Relaxed structures: YSc2N3

The amount of C in YSc2N3 was varied, by putting it in place of one N atom (site 2 of 2) in cells of 36 and 12 atoms. In each cell the atoms and the lattice relaxed.

YSc2N3 (C2/c), relaxed in r2SCAN (VASP):
{"group": "C2/c", "cell": {"a": 5.695, "b": 9.874, "c": 5.682, "beta": 109.27}, "sites": [["N", "4c", 0.25, 0.25, 0], ["N", "8f", 0.2361, 0.0878, 0.5001], ["Sc", "4e", 0, 0.0842, 0.75], ["Sc", "4e", 0, 0.2464, 0.25], ["Y", "4e", 0, 0.4165, 0.75]]}

C substituting for N (site 2 of 2) in YSc2N3 (C2/c), 5.56% C, relaxed in r2SCAN (VASP):
36
Lattice="0.9684 -4.952 5.3761 0.9661 4.9514 5.3759 -7.5863 0.0017 5.3492" pbc="T T T"
C 0.4 -0.875 2.693
Sc -1.432 -0.837 4.04
Sc -1.411 2.45 4.021
N -0.396 4.072 5.348
N -0.479 -2.479 5.387
N -3.23 -0.866 5.361
N -0.541 0.878 5.382
N -3.313 2.476 5.367
Sc 0.496 -4.108 6.712
Sc -2.343 -2.452 6.72
Y -5.184 -0.826 6.688
Y 0.501 -0.83 6.711
Sc -2.355 0.843 6.717
Sc 0.477 2.491 6.695
N -4.243 -2.476 8.047
N -4.16 0.871 8.049
N -1.341 -4.071 8.054
N 1.452 -2.464 8.066
N -1.48 -0.869 8.056
N -1.42 2.467 8.055
N -4.326 4.079 8.052
Y -3.298 -4.116 9.389
Sc -6.14 -2.517 9.378
Sc -3.295 -0.831 9.395
Y -6.136 0.846 9.391
Y -0.442 0.827 9.397
Sc -3.297 2.437 9.385
N -5.268 -4.08 10.728
N -5.098 -0.863 10.747
N -2.42 0.868 10.741
N -5.183 2.472 10.73
Sc -4.239 -2.432 12.074
Y -1.384 -0.824 12.082
Sc -4.237 0.83 12.075
N -6.052 0.845 13.416
Sc -5.186 -0.825 14.75

C substituting for N (site 2 of 2) in YSc2N3 (C2/c), 5.56% C, relaxed in PBEsol (VASP):
36
Lattice="0.9589 -4.9117 5.333 0.956 4.9094 5.3314 -7.5249 0.0014 5.3084" pbc="T T T"
C 0.39 -0.873 2.68
Sc -1.422 -0.827 4.004
Sc -1.397 2.437 3.985
N -3.209 -0.861 5.324
N -0.536 0.872 5.34
N -3.29 2.452 5.329
N -0.393 4.035 5.305
N -0.487 -2.467 5.359
Y -5.139 -0.817 6.631
Sc 0.47 2.463 6.636
Sc 0.492 -4.068 6.652
Sc -2.32 -2.435 6.658
Y 0.498 -0.82 6.651
Sc -2.337 0.838 6.661
N -1.335 -4.043 7.998
N -4.225 -2.454 7.994
N 1.435 -2.447 8.001
N -1.47 -0.865 7.996
N -4.128 0.861 7.987
N -1.412 2.447 7.99
N -4.292 4.041 7.99
Y -3.267 -4.084 9.31
Sc -6.082 -2.493 9.3
Sc -3.269 -0.824 9.318
Y -6.086 0.838 9.314
Y -0.438 0.819 9.316
Sc -3.271 2.423 9.307
N -5.234 -4.048 10.649
N -5.146 2.448 10.648
N -5.06 -0.858 10.663
N -2.404 0.861 10.656
Sc -4.204 -2.417 11.975
Y -1.373 -0.815 11.981
Sc -4.204 0.823 11.975
N -6.006 0.836 13.312
Sc -5.146 -0.819 14.63

C substituting for N (site 2 of 2) in YSc2N3 (C2/c), 16.7% C, relaxed in r2SCAN (VASP):
12
Lattice="-1.903 0.0032 5.3901 5.7283 -0.0026 0.0069 2.8619 4.9771 0.0056" pbc="T T T"
N 1.355 0.887 0.012
N 4.284 2.475 0.024
Sc 2.379 2.491 1.336
Y 5.282 4.144 1.333
Sc 5.251 0.856 1.356
N 3.419 0.864 2.703
N 6.196 2.489 2.708
C 3.26 4.1 2.713
Y 1.454 0.86 4.046
Sc 4.315 2.446 4.039
Sc 1.409 4.147 4.059
N 5.337 4.103 5.395

C substituting for N (site 2 of 2) in YSc2N3 (C2/c), 16.7% C, relaxed in PBEsol (VASP):
12
Lattice="-1.8882 0.0026 5.3429 5.6771 -0.0028 0.0044 2.8362 4.9333 0.0037" pbc="T T T"
N 1.342 0.88 0.011
N 4.243 2.453 0.024
Sc 5.204 0.852 1.34
Sc 2.359 2.463 1.321
Y 5.237 4.11 1.317
N 3.386 0.856 2.678
N 6.136 2.466 2.682
C 3.227 4.063 2.687
Y 1.442 0.85 4.008
Sc 4.278 2.427 4.002
Sc 1.395 4.11 4.023
N 5.285 4.065 5.344
